Computed properties of LaIn2HgSi (I4mm)

LaIn2HgSi was modelled from LaZn3Si (I4mm) by replacing 33.3% of the Zn by Hg in an ordered pattern, then replacing Zn by In.

We optimised the atoms and lattice with plane-wave r2SCAN in our DFT code, keeping the symmetry. For comparison we relaxed it with the hybrid HSE06 (our DFT code), PBEsol (our DFT code) and the machine-learned potential PET-OMat-S.

Computing times, on virtual CPUs of a shared Intel Xeon server
Method | k-points | One run
r2SCAN (our DFT code) | 9×9×9 | 1.7 min on 1 CPU
PBEsol (our DFT code) | 9×9×9 | 80 s on 1 CPU
r2SCAN+SOC (our DFT code) | 9×9×9 | 3 min on 2 CPUs
HISS (our DFT code) | 7×7×7 | 1.9 min on 4 CPUs
HSE06 (our DFT code) | 7×7×7 | 2 min on 4 CPUs
PET-OMat-S | n/a | under 1 s on 1 CPU
One run is the wall time to compute the 5-atom cell from scratch, at fixed geometry with those k-points, plus any analysis of its bands, orbitals and charges, which differs between methods.

HSE06 tends to make a metal's bands too wide and its moments too large, so a GGA is often nearer to measurement. The density of states is a broadened average over interpolated bands, and can be 20% or more from the value at the Fermi level itself.

The crystal is tetragonal (I4mm). Its primitive cell in extended XYZ format, in Å:
5
Lattice="-2.2115 2.2115 -6.3376 -2.2115 -2.2115 -6.3376 -4.423 0 0" pbc="T T T"
Si -4.423 0 -5.181
Hg -4.423 0 -7.735
In -2.212 0 -3.285
In -6.635 0 -9.623
La -4.423 0 -12.517

Formation energy (eV/atom): r2SCAN gives −0.313, HSE06 gives −0.304, PBEsol gives −0.308, PET-OMat-S gives −0.239
Volume per atom (Å³): r2SCAN gives 24.80, HSE06 gives 24.88, PBEsol gives 24.03, PET-OMat-S gives 25.59
Bulk modulus (GPa): PET-OMat-S gives 50
Density of states at E_F (states/eV per atom): r2SCAN gives 0.42, HSE06 gives 0.31, PBEsol gives 0.45
Highest phonon at Γ (cm⁻¹): r2SCAN gives 257, HSE06 gives 251, PBEsol gives 275, PET-OMat-S gives 260

It has no band gap in r2SCAN. It has none in HISS or HSE06 either. Local-orbital BLYP in the program SIESTA disagrees on the volume per atom, giving 28.55 Å³. Local-orbital PBEsol in the program CP2K has no result, as it failed a test of convergence.

At 0 K, r2SCAN finds no imaginary vibration at the zone centre, though PBEsol finds almost no stiffness against one strain.